Computed properties of Al3Ga3N2P3As (Cm)

This crystal was modelled from In6N2P3As (Cm; itself made from InP by substitution) by replacing In by Ga, then replacing 50% of the Ga by Al in an ordered pattern.

Method
r2SCAN: meta-GGA DFT (VASP), gave the structure
HSE06: hybrid DFT (VASP), at the r2SCAN geometry
PBEsol: plane-wave DFT (VASP), relaxed for itself

Computing times, on virtual CPUs of a shared Intel Xeon server
Method | k-points | One run
r2SCAN (VASP) | 5×5×5 | 6.8 min on 2 CPUs
PBEsol (VASP) | 5×5×5 | 4.1 min on 2 CPUs
MVS (VASP) | 5×5×5 | 7.7 min on 1 CPU
LAK (VASP) | 5×5×5 | 11 min on 1 CPU
r2SCAN0 (VASP) | 3×3×3 | 5.6 min on 16 CPUs
HSE06 (VASP) | 3×3×3 | 6.2 min on 16 CPUs
One run is the wall time to compute the 12-atom cell from scratch, at fixed geometry with those k-points, plus any analysis of its bands, orbitals and charges, which differs between methods.

The formation energy's elemental references include orthorhombic P.

Structure
data_Al3Ga3N2P3As
_symmetry_space_group_name_H-M 'Cm'
_symmetry_Int_Tables_number 8
_cell_length_a 6.247
_cell_length_b 10.952
_cell_length_c 6.313
_cell_angle_alpha 90
_cell_angle_beta 108.83
_cell_angle_gamma 90
loop_
_atom_site_label
_atom_site_fract_x
_atom_site_fract_y
_atom_site_fract_z
N1 0.0394 0.3299 0.1215
P1 0.0403 0.1746 0.6326
P2 0.541 0 0.6215
As1 0.0452 0 0.1175
Al1 0.2039 0.1964 0.0279
Al2 0.1612 0 0.5122
Ga1 0.1522 0.3332 0.4594
Ga2 0.6311 0 0.0159

Properties
Band gap (eV): r2SCAN gives 0.56, HSE06 gives 0.97, PBEsol gives 0.11
Formation energy (eV/atom): r2SCAN gives −0.572, PBEsol gives −0.458
Volume per atom (Å³): r2SCAN gives 17.03, PBEsol gives 16.95
Harmonic-mean electron mass (m_e): r2SCAN gives 0.161

In r2SCAN the gap is direct; the valence edge is mainly P p. r2SCAN0 typically makes a semiconductor's gap 0.7 eV too wide. The hybrid r2SCAN0 in the program VASP disagrees on the band gap, giving 1.87 eV.

Stability
At 0 K, the machine-learned potential PET-OMat-S+D3(BJ) finds no imaginary vibration at the zone centre. Its r2SCAN energy of mixing from Ga6N2P3As and Al6N2P3As in the Cm structure is +9 meV/atom.